Relaxed structures: Li5SbO5

In Li5SbO5, every Sb atom was replaced by Nb or Ta. Each began in the structure of Li5SbO5, and the atoms and the lattice relaxed within its symmetry.

Li5NbO5 (C2/m), relaxed in PBEsol (VASP):
{"group": "C2/m", "cell": {"a": 9.645, "b": 4.006, "c": 5.777, "beta": 108.7}, "sites": [["Li", "2c", 0, 0, 0.5], ["Li", "4i", 0.1902, 0.5, 0.8615], ["Li", "4i", 0.2106, 0.5, 0.3431], ["Nb", "2a", 0, 0, 0], ["O", "2b", 0, 0.5, 0], ["O", "4i", 0.1465, 0, 0.8264], ["O", "4i", 0.1574, 0, 0.3183]]}

Li5TaO5 (C2/m), relaxed in LDA (SIESTA):
{"group": "C2/m", "cell": {"a": 9.547, "b": 3.97, "c": 5.729, "beta": 108.63}, "sites": [["Li", "2c", 0, 0, 0.5], ["Li", "4i", 0.1895, 0.5, 0.8585], ["Li", "4i", 0.2094, 0.5, 0.344], ["O", "2b", 0, 0.5, 0], ["O", "4i", 0.1478, 0, 0.827], ["O", "4i", 0.1575, 0, 0.3199], ["Ta", "2a", 0, 0, 0]]}
